Tetragonal MgCo2Al3 from first principles

MgCo2Al3 was modelled from MgRu2Al3 (P4/mmm) by replacing Ru by Co.

How was it computed?
Structure relaxed by r2SCAN in our DFT code. Relaxed separately: PBEsol (our DFT code).

Computing times, on virtual CPUs of a shared Intel Xeon server
Method | k-points | One run
r2SCAN (our DFT code) | 12×12×4 | 56 s on 1 CPU
PBEsol (our DFT code) | 12×12×4 | 45 s on 1 CPU
SCAN (VASP) | 12×12×4 | not given
HSE06 (our DFT code) | 10×10×3 | 53 s on 2 CPUs
HSEsol (our DFT code) | 10×10×3 | 62 s on 2 CPUs
PBEsol+DMFT (w2dynamics) | 18×18×4 | not given
One run is the wall time to compute the 6-atom cell from scratch, at fixed geometry with those k-points, plus any analysis of its bands, orbitals and charges, which differs between methods. DMFT's k-points and times are for primitive cells, which can have fewer atoms, and one run covers its bands and all the iterations of its loop.

The cell's proportions changed by 25% as it relaxed. The properties listed below are for a state with no moment on Co. The plasma energy is the unscreened one, from the bands' slopes on the Fermi surface, which was sampled on a fine grid of its own, and not on the k-mesh. It is not the plasmon's energy, which is shifted by transitions between bands. Among metals that have been measured, Drude fits to optical data mostly come within 10% of such values for simple and noble metals. They are up to about 40% lower for transition metals and their compounds, and lower still for strongly correlated ones. The mean over directions is a root mean square. The product ρλ of resistivity and mean free path follows from the Fermi surface alone, which was sampled on a fine grid of its own, and not on the k-mesh. It assumes one mean free path λ for all electrons, and gives neither ρ nor λ by itself. The smaller it is, the less resistivity a thin film's or wire's surfaces add. As a guide to real films it is rough: among metals that have been measured, fits to resistivity against thickness match it for some, and are larger for most, at times tenfold. The mean over directions is a harmonic one.

What does the calculation predict?
Formation energy (eV/atom): r2SCAN gives −0.314, PBEsol gives −0.372
Volume per atom (Å³): r2SCAN gives 13.68, PBEsol gives 13.69
Drude plasma energy (mean over directions), in eV: r2SCAN gives 4.80, PBEsol gives 4.75
Resistivity times mean free path, ρλ (mean over directions), in 10⁻¹⁶ Ω m²: r2SCAN gives 12.6, PBEsol gives 11.3

It has no band gap in r2SCAN. It has none in HSE06 or HSEsol either. Dynamical mean-field theory (PBEsol+DMFT in w2dynamics; U = 7.3 eV and J = 0.88 eV on Co d) describes the paramagnet at 600 K. Such results depend on U and J. The paramagnet is a Fermi liquid. It has a mass enhancement of 1.3 and no large unscreened d moment.

What is known of its stability?
At 0 K, PBEsol finds an imaginary vibration in a supercell of 432 atoms, which may only come from too few k-points, though PBEsol in the program VASP finds no imaginary vibration at the zone centre.

Where are the atoms?
data_MgCo2Al3
_symmetry_space_group_name_H-M 'P4/mmm'
_symmetry_Int_Tables_number 123
_cell_length_a 2.786
_cell_length_b 2.786
_cell_length_c 10.574
_cell_angle_alpha 90
_cell_angle_beta 90
_cell_angle_gamma 90
loop_
_atom_site_label
_atom_site_fract_x
_atom_site_fract_y
_atom_site_fract_z
Mg1 0 0 0
Al1 0.5 0.5 0.5
Al2 0.5 0.5 0.2236
Co1 0 0 0.3614